Relaxed structures: BiAsSb6Se12

Biaxial strain was applied to BiAsSb6Se12 in the (001) plane. Positive strain is tensile. Indices refer to the conventional cell of the ordered crystal (Pm). On the hexagonal axes of the simpler crystal in which As and Bi aren't told apart, (001) is of the type {0001}. The atoms and the rest of the lattice relaxed, so that the only stress is the imposed one.

BiAsSb6Se12 (Pm), -1% biaxial strain in the (001) plane, relaxed in PBE+D3(BJ) (VASP):
{"group": "Pm", "cell": {"a": 6.891, "b": 3.965, "c": 19.008, "beta": 96.88}, "sites": [["As", "1a", 0.1908, 0, 0.6044], ["Bi", "1b", 0.6976, 0.5, 0.5964], ["Sb", "1a", 0.3015, 0, 0.9011], ["Sb", "1a", 0.7002, 0, 0.0999], ["Sb", "1a", 0.803, 0, 0.4071], ["Sb", "1b", 0.2013, 0.5, 0.0991], ["Sb", "1b", 0.299, 0.5, 0.3975], ["Sb", "1b", 0.8005, 0.5, 0.8989], ["Se", "1a", 0.0009, 0, 0.999], ["Se", "1a", 0.1012, 0, 0.3159], ["Se", "1a", 0.3962, 0, 0.1835], ["Se", "1a", 0.4894, 0, 0.4987], ["Se", "1a", 0.6058, 0, 0.814], ["Se", "1a", 0.9186, 0, 0.6821], ["Se", "1b", 0.0122, 0.5, 0.5044], ["Se", "1b", 0.1068, 0.5, 0.8172], ["Se", "1b", 0.3658, 0.5, 0.6776], ["Se", "1b", 0.5017, 0.5, 0.9999], ["Se", "1b", 0.6115, 0.5, 0.3199], ["Se", "1b", 0.8961, 0.5, 0.1833]]}

BiAsSb6Se12 (Pm), -0.5% biaxial strain in the (001) plane, relaxed in PBE+D3(BJ) (VASP):
{"group": "Pm", "cell": {"a": 6.926, "b": 3.985, "c": 18.91, "beta": 96.95}, "sites": [["As", "1a", 0.1907, 0, 0.6043], ["Bi", "1b", 0.6978, 0.5, 0.5967], ["Sb", "1a", 0.3013, 0, 0.9011], ["Sb", "1a", 0.7003, 0, 0.1], ["Sb", "1a", 0.8028, 0, 0.4068], ["Sb", "1b", 0.2013, 0.5, 0.0992], ["Sb", "1b", 0.2991, 0.5, 0.3977], ["Sb", "1b", 0.8004, 0.5, 0.8987], ["Se", "1a", 0.0009, 0, 0.999], ["Se", "1a", 0.1016, 0, 0.3161], ["Se", "1a", 0.3963, 0, 0.1835], ["Se", "1a", 0.4902, 0, 0.4988], ["Se", "1a", 0.6058, 0, 0.8139], ["Se", "1a", 0.9193, 0, 0.6822], ["Se", "1b", 0.0115, 0.5, 0.5042], ["Se", "1b", 0.1067, 0.5, 0.8172], ["Se", "1b", 0.3653, 0.5, 0.6776], ["Se", "1b", 0.5017, 0.5, 0.9999], ["Se", "1b", 0.6109, 0.5, 0.3198], ["Se", "1b", 0.8962, 0.5, 0.1834]]}

BiAsSb6Se12 (Pm), +0.5% biaxial strain in the (001) plane, relaxed in PBE+D3(BJ) (VASP):
{"group": "Pm", "cell": {"a": 6.996, "b": 4.025, "c": 18.716, "beta": 97.11}, "sites": [["As", "1a", 0.1904, 0, 0.6044], ["Bi", "1b", 0.6982, 0.5, 0.5972], ["Sb", "1a", 0.301, 0, 0.901], ["Sb", "1a", 0.7003, 0, 0.1002], ["Sb", "1a", 0.8023, 0, 0.4063], ["Sb", "1b", 0.2013, 0.5, 0.0992], ["Sb", "1b", 0.2993, 0.5, 0.3979], ["Sb", "1b", 0.8002, 0.5, 0.8984], ["Se", "1a", 0.0011, 0, 0.9989], ["Se", "1a", 0.1026, 0, 0.3162], ["Se", "1a", 0.3966, 0, 0.1836], ["Se", "1a", 0.4919, 0, 0.4991], ["Se", "1a", 0.6058, 0, 0.8136], ["Se", "1a", 0.9205, 0, 0.6823], ["Se", "1b", 0.0101, 0.5, 0.5041], ["Se", "1b", 0.1064, 0.5, 0.8171], ["Se", "1b", 0.3646, 0.5, 0.6776], ["Se", "1b", 0.5015, 0.5, 0.9999], ["Se", "1b", 0.6098, 0.5, 0.3195], ["Se", "1b", 0.8963, 0.5, 0.1835]]}

BiAsSb6Se12 (Pm), +1% biaxial strain in the (001) plane, relaxed in PBE+D3(BJ) (VASP):
{"group": "Pm", "cell": {"a": 7.03, "b": 4.045, "c": 18.62, "beta": 97.19}, "sites": [["As", "1a", 0.1903, 0, 0.6045], ["Bi", "1b", 0.6984, 0.5, 0.5974], ["Sb", "1a", 0.3007, 0, 0.9009], ["Sb", "1a", 0.7003, 0, 0.1003], ["Sb", "1a", 0.802, 0, 0.4061], ["Sb", "1b", 0.2013, 0.5, 0.0992], ["Sb", "1b", 0.2994, 0.5, 0.3979], ["Sb", "1b", 0.8, 0.5, 0.8982], ["Se", "1a", 0.0012, 0, 0.9989], ["Se", "1a", 0.1032, 0, 0.3163], ["Se", "1a", 0.3968, 0, 0.1835], ["Se", "1a", 0.4929, 0, 0.4993], ["Se", "1a", 0.6058, 0, 0.8134], ["Se", "1a", 0.9211, 0, 0.6824], ["Se", "1b", 0.0093, 0.5, 0.504], ["Se", "1b", 0.1062, 0.5, 0.8171], ["Se", "1b", 0.3642, 0.5, 0.6777], ["Se", "1b", 0.5014, 0.5, 0.9998], ["Se", "1b", 0.6091, 0.5, 0.3194], ["Se", "1b", 0.8963, 0.5, 0.1835]]}

BiAsSb6Se12 (Pm), +1% biaxial strain in the (001) plane, other dimensions held, relaxed in PBE+D3(BJ) (VASP):
{"group": "Pm", "cell": {"a": 7.03, "b": 4.045, "c": 18.818, "beta": 97.1}, "sites": [["As", "1a", 0.1894, 0, 0.6042], ["Bi", "1b", 0.6981, 0.5, 0.5965], ["Sb", "1a", 0.3011, 0, 0.9015], ["Sb", "1a", 0.7001, 0, 0.0997], ["Sb", "1a", 0.8021, 0, 0.4069], ["Sb", "1b", 0.2013, 0.5, 0.0987], ["Sb", "1b", 0.2997, 0.5, 0.3981], ["Sb", "1b", 0.8008, 0.5, 0.8991], ["Se", "1a", 0.0014, 0, 0.999], ["Se", "1a", 0.1039, 0, 0.3173], ["Se", "1a", 0.3963, 0, 0.1823], ["Se", "1a", 0.4933, 0, 0.4991], ["Se", "1a", 0.6066, 0, 0.8152], ["Se", "1a", 0.9204, 0, 0.6812], ["Se", "1b", 0.0088, 0.5, 0.5038], ["Se", "1b", 0.1068, 0.5, 0.8183], ["Se", "1b", 0.3632, 0.5, 0.6764], ["Se", "1b", 0.5015, 0.5, 0.9999], ["Se", "1b", 0.6096, 0.5, 0.3206], ["Se", "1b", 0.8958, 0.5, 0.1822]]}
